Crystal record: Cu2GaAsSe4 (I-4)

Cu2GaAsSe4 was derived from Ag2GaAsSe4 (I-4) by replacing Ag by Cu.

Method
The geometry is from HSE06 (VASP, 500 eV cutoff) under symmetry constraints. Values from r2SCAN (VASP) and the machine-learned potential PET-OMat-S+D3(BJ) follow a separate relaxation.

Computing times, on virtual CPUs of a shared Intel Xeon server
Method | k-points | One run
HSE06 (VASP) | 2×2×2 | 5.5 min on 1 CPU
r2SCAN (VASP) | 5×5×5 | 7.3 min on 2 CPUs
PBE0-1/3 (VASP) | 3×3×3 | 3.2 min on 8 CPUs
PET-OMat-S+D3(BJ) | n/a | under 1 s on 1 CPU
One run is the wall time to compute the 8-atom cell from scratch, at fixed geometry with those k-points, plus any analysis of its bands, orbitals and charges, which differs between methods. Semilocal runs correct the energies, forces and stresses of HSE06 (VASP) for a coarse k-mesh, and a single run's time leaves them out.

Optical values are for the mean permittivity over polarisations, from direct transitions, broadened by 0.1 eV or more, and lack excitons, local fields and phonons. They have a k-mesh of their own (8×8×8), which can leave them a few per cent off. For HSE06 they come from its own bands, often on a coarser mesh. The onset of absorption is not the band gap. In tests on known crystals, it was typically 23% too low in PBEsol and 8% too low in r2SCAN, but 9% too high with the hybrid HSE06. The HSE06 k-mesh is coarse, which can put its gap about 0.1 eV off.

Structure
The crystal is tetragonal (I-4). Its primitive cell in POSCAR format:
Cu2GaAsSe4
1.0
-2.8636 2.8636 5.7155
2.8636 -2.8636 5.7155
2.8636 2.8636 -5.7155
Ga As Se Cu
1 1 4 2
Direct
0.5 0.5 0
0.75 0.25 0.5
0.3577 0.8545 0.9736
0.1455 0.119 0.5032
0.881 0.3841 0.0264
0.6159 0.6423 0.4968
0 0 0
0.25 0.75 0.5

Ga has 4 Se at 2.43 Å; Cu has 4 Se at 2.43 to 2.45 Å; As has 4 Se at 2.60 Å.

Properties
Property | HSE06 | r2SCAN | PET-OMat-S+D3(BJ)
Band gap (eV) | 1.20 | 0.64 | n/a
Formation energy (eV/atom) | −0.314 | −0.272 | −0.166
Volume per atom (Å³) | 23.43 | 23.14 | 22.90
Onset of strong absorption (10 per μm), in eV | 1.70 | 1.23 | n/a
Reflectance at 589 nm (%) | 31.6 | 41.3 | n/a
Refractive index at 589 nm | 3.02 | 3.28 | n/a

In HSE06 the gap is indirect. PBE0-1/3 typically makes a semiconductor's gap 1.1 eV too wide. The hybrid PBE0-1/3 in the program VASP disagrees on the band gap, giving 2.26 eV.

Stability
At 0 K, PET-OMat-S+D3(BJ) finds it unstable against strain.